Crystal record: AgCu2Sn4 (C2/m)

This crystal was modelled from NiCu2Sn4 (C2/m) by replacing Ni by Ag.

Method
The geometry is from r2SCAN (500 eV cutoff) under symmetry constraints. Values from the hybrid HSE06, PBEsol and the machine-learned potential PET-OMat-S follow a separate relaxation.

Computing times, on virtual CPUs of a shared AMD EPYC server
Method | k-points | One run
r2SCAN | 10×10×7 | 2.7 min on 1 CPU
PBEsol | 10×10×7 | 1.8 min on 1 CPU
r2SCAN (second run) | 10×10×7 | 68 s on 2 CPUs
HSE06 | 8×8×6 | 69 s on 8 CPUs
HSE12 | 8×8×6 | 71 s on 8 CPUs
PET-OMat-S | n/a | under 1 s on 1 CPU
One run is the wall time to compute the 7-atom cell from scratch, at fixed geometry with those k-points, plus any analysis of its bands, orbitals and charges, which differs between methods.

HSE06 tends to make a metal's bands too wide and its moments too large, so a GGA is often nearer to measurement. The density of states is a broadened average over interpolated bands, and can be 20% or more from the value at the Fermi level itself.

Structure
The crystal is monoclinic (C2/m). Its primitive cell in extended XYZ format, in Å:
7
Lattice="6.4628 -2.1382 -0.032 6.4628 2.1382 -0.032 -1.5648 0 5.3514" pbc="T T T"
Ag 0 0 0
Cu 2.249 0 1.823
Cu 9.112 0 3.464
Sn 1.057 0 4.356
Sn 10.304 0 0.931
Sn 4.456 0 3.505
Sn 6.905 0 1.782

Properties
Property | Method and value
Formation energy (eV/atom) | r2SCAN gives 0.102, HSE06 gives 0.057, PBEsol gives −0.009, PET-OMat-S gives 0.027
Volume per atom (Å³) | r2SCAN gives 21.10, HSE06 gives 21.29, PBEsol gives 20.59, PET-OMat-S gives 21.66
Bulk modulus (GPa) | r2SCAN gives 72, HSE06 gives 69, PBEsol gives 77, PET-OMat-S gives 58
Density of states at E_F (states/eV per atom) | r2SCAN gives 0.36, HSE06 gives 0.35, PBEsol gives 0.36
Shear modulus (GPa) | r2SCAN gives 20, HSE06 gives 21, PBEsol gives 21, PET-OMat-S gives 10
Debye temperature from elasticity (K) | r2SCAN gives 191, HSE06 gives 197, PBEsol gives 195, PET-OMat-S gives 138

It has no band gap in r2SCAN. It has none in HSE06 or HSE12 either.

Stability
At 0 K, PBEsol finds no imaginary vibration at the zone centre. In r2SCAN it is unstable against its elements.